Relaxed structures: SrHf2N3

One point defect at a time was put into SrHf2N3: N vacancy (4-fold site); Sr vacancy; Hf interstitial. The perfect cell has 30 atoms. Its lattice was held, and the atoms relaxed.

SrHf2N3 (Immm), relaxed in r2SCAN:
{"group": "Immm", "cell": {"a": 3.567, "b": 4.422, "c": 11.113}, "sites": [["Hf", "4i", 0, 0, 0.3143], ["N", "2c", 0, 0, 0.5], ["N", "4j", 0, 0.5, 0.2945], ["Sr", "2a", 0, 0, 0]]}

SrHf2N3 (Immm), relaxed in PBEsol:
{"group": "Immm", "cell": {"a": 3.532, "b": 4.401, "c": 11.066}, "sites": [["Hf", "4i", 0, 0, 0.314], ["N", "2c", 0, 0, 0.5], ["N", "4j", 0, 0.5, 0.2961], ["Sr", "2a", 0, 0, 0]]}

A neutral N vacancy (4-fold site) in SrHf2N3 (Immm), 30-atom cell, relaxed in r2SCAN:
29
Lattice="5.3509 2.2111 -5.5567 5.3509 2.2111 5.5567 7.1346 -4.4222 0" pbc="T T T"
Hf 10.675 -0.016 -3.466
Hf 7.129 0.059 -3.487
N 7.139 2.199 -3.306
N 10.692 -2.208 -3.239
N 5.357 0.008 -2.299
N 8.893 -0.001 -2.295
N 12.486 0 -2.311
Hf 12.486 -2.2 -2.063
Hf 8.918 2.211 -2.056
Hf 8.85 -2.214 -2.021
Sr 7.142 -4.38 -0.024
N 5.342 -2.21 0.019
N 8.927 -2.212 0.019
N 12.477 -2.172 -0.001
Sr 3.567 0 -0.011
Sr 7.127 -0.042 -0.024
Sr 10.672 0.009 -0.031
Sr 14.299 -0.009 -0.031
N 8.918 2.211 0.006
N 12.494 2.172 -0.001
Hf 8.945 -2.195 2.091
Hf 5.357 2.152 2.07
Hf 8.918 2.211 2.08
N 5.346 0.012 2.251
N 8.928 -0.003 2.318
N 10.727 -2.21 3.262
N 7.128 2.204 3.258
Hf 7.134 -0.011 3.493
Hf 10.77 0.003 3.536

A neutral N vacancy (4-fold site) in SrHf2N3 (Immm), 30-atom cell, relaxed in PBEsol:
29
Lattice="5.2984 2.2008 -5.5329 5.2984 2.2008 5.5329 7.0645 -4.4013 0" pbc="T T T"
Hf 7.061 0.069 -3.472
Hf 10.578 -0.007 -3.45
N 10.588 -2.197 -3.259
N 7.066 2.188 -3.313
N 5.312 -0.001 -2.269
N 8.806 -0.01 -2.265
N 12.363 0 -2.268
Hf 12.36 -2.188 -2.058
Hf 8.831 2.201 -2.051
Hf 8.803 -2.203 -2.018
Sr 7.069 -4.367 -0.018
N 5.295 -2.198 0.008
N 8.834 -2.203 0.008
N 12.354 -2.15 0.007
Sr 3.532 0 -0.007
Sr 7.06 -0.034 -0.018
Sr 10.564 0.012 -0.03
Sr 14.162 -0.011 -0.03
N 8.831 2.201 0.005
N 12.372 2.151 0.007
Hf 8.85 -2.193 2.083
Hf 5.302 2.132 2.061
Hf 8.831 2.201 2.075
N 5.297 0.012 2.22
N 8.839 -0.003 2.274
N 10.621 -2.191 3.268
N 7.051 2.202 3.264
Hf 7.067 -0.013 3.475
Hf 10.624 0.003 3.515

A neutral Sr vacancy in SrHf2N3 (Immm), 30-atom cell, relaxed in r2SCAN:
{"group": "C2/m", "cell": {"a": 11.58, "b": 11.113, "c": 8.394, "beta": 125.76}, "sites": [["Hf", "4g", 0, 0.313, 0], ["Hf", "8j", 0.099, 0.1825, 0.3999], ["Hf", "8j", 0.2014, 0.3178, 0.8004], ["N", "2b", 0, 0.5, 0], ["N", "4h", 0, 0.2894, 0.5], ["N", "4i", 0.1086, 0, 0.4276], ["N", "4i", 0.1821, 0.5, 0.7887], ["N", "8j", 0.1022, 0.2093, 0.8964], ["N", "8j", 0.1972, 0.2867, 0.2976], ["Sr", "4i", 0.1006, 0.5, 0.3936], ["Sr", "4i", 0.1893, 0, 0.8131]]}

A neutral Sr vacancy in SrHf2N3 (Immm), 30-atom cell, relaxed in PBEsol:
{"group": "C2/m", "cell": {"a": 11.475, "b": 11.066, "c": 8.323, "beta": 125.52}, "sites": [["Hf", "4g", 0, 0.3128, 0], ["Hf", "8j", 0.0991, 0.1829, 0.4004], ["Hf", "8j", 0.2013, 0.3175, 0.8004], ["N", "2b", 0, 0.5, 0], ["N", "4h", 0, 0.2915, 0.5], ["N", "4i", 0.1088, 0, 0.4282], ["N", "4i", 0.1817, 0.5, 0.7888], ["N", "8j", 0.1021, 0.2076, 0.8965], ["N", "8j", 0.1972, 0.2886, 0.2976], ["Sr", "4i", 0.1005, 0.5, 0.3934], ["Sr", "4i", 0.1892, 0, 0.8129]]}

A neutral Hf interstitial in SrHf2N3 (Immm), 30-atom cell, relaxed in r2SCAN:
31
Lattice="5.3509 2.2111 -5.5567 5.3509 2.2111 5.5567 7.1346 -4.4222 0" pbc="T T T"
Hf 7.156 -0.003 -3.498
Hf 10.766 0.027 -3.466
N 10.691 -2.209 -3.342
N 7.128 2.195 -3.259
N 5.331 0.04 -2.346
N 8.954 0.03 -2.318
Hf 8.906 -2.203 -2.191
Hf 12.456 -2.193 -2.093
N 12.486 0.012 -2.128
Hf 8.918 2.223 -2.124
Hf 7.135 -2.193 -0.096
N 5.068 -2.174 -0.046
N 9.202 -2.226 -0.046
Sr 3.567 0.012 -0.034
Sr 10.711 -0.041 -0.037
Sr 14.26 0.066 -0.037
Sr 7.137 0.487 0.016
N 5.355 2.197 -0.018
N 8.918 2.224 -0.043
N 12.481 2.251 -0.019
Sr 10.699 3.966 0.015
Hf 8.854 -2.214 2.091
Hf 12.464 -2.183 2.058
N 12.486 0.013 2.083
Hf 8.919 2.224 2.054
N 8.929 0.023 2.215
N 5.358 0.041 2.297
N 10.666 -2.216 3.239
N 7.155 2.196 3.21
Hf 10.714 0.015 3.366
Hf 7.164 0.007 3.463

A neutral Hf interstitial in SrHf2N3 (Immm), 30-atom cell, relaxed in PBEsol:
31
Lattice="5.2984 2.2008 -5.5329 5.2984 2.2008 5.5329 7.0645 -4.4013 0" pbc="T T T"
Hf 7.085 -0.006 -3.47
Hf 10.65 0.029 -3.453
N 10.594 -2.197 -3.361
N 7.055 2.185 -3.28
N 5.28 0.039 -2.298
N 8.868 0.029 -2.28
Hf 8.842 -2.191 -2.189
Hf 12.335 -2.18 -2.09
N 12.363 0.013 -2.132
Hf 8.831 2.214 -2.122
Hf 7.064 -2.189 -0.113
N 5.007 -2.164 -0.049
N 9.122 -2.211 -0.049
N 12.373 -2.19 -0.015
Sr 3.532 0.013 -0.033
Sr 10.604 -0.029 -0.039
Sr 14.122 0.055 -0.039
Sr 7.061 0.501 0.026
N 8.831 2.213 -0.044
N 12.353 2.215 -0.015
Sr 10.601 3.925 0.026
Hf 8.778 -2.204 2.08
Hf 12.343 -2.169 2.062
N 12.363 0.013 2.094
Hf 8.831 2.214 2.054
N 8.833 0.022 2.172
N 5.308 0.041 2.254
N 7.083 2.187 3.235
N 10.559 -2.204 3.253
Hf 10.585 0.016 3.344
Hf 7.092 0.004 3.442
